Relaxed structures: HgZnS2

In HgZnS2, every Zn atom was replaced by Be, Mg or Cd. Each began in the structure of HgZnS2, and the atoms and the lattice relaxed within its symmetry.

HgBeS2 (P63mc), relaxed in PBEsol (VASP):
{"group": "P6_3mc", "cell": {"a": 3.717, "c": 12.853}, "sites": [["Be", "2b", "1/3", "2/3", 0.2504], ["Hg", "2a", 0, 0, 0.012], ["S", "2a", 0, 0, 0.2027], ["S", "2b", "1/3", "2/3", 0.4098]]}

HgCdS2 (P63mc), relaxed in PBEsol (VASP):
{"group": "P6_3mc", "cell": {"a": 4.148, "c": 13.513}, "sites": [["Cd", "2b", "1/3", "2/3", 0.2491], ["Hg", "2a", 0, 0, 0.0003], ["S", "2a", 0, 0, 0.1889], ["S", "2b", "1/3", "2/3", 0.4367]]}

HgCdS2 (P63mc), held on the lattice of HgZnS2, relaxed in PBEsol (VASP):
{"group": "P6_3mc", "cell": {"a": 3.95, "c": 13.15}, "sites": [["Cd", "2b", "1/3", "2/3", 0.2503], ["Hg", "2a", 0, 0, 0.0025], ["S", "2a", 0, 0, 0.1875], ["S", "2b", "1/3", "2/3", 0.4347]]}
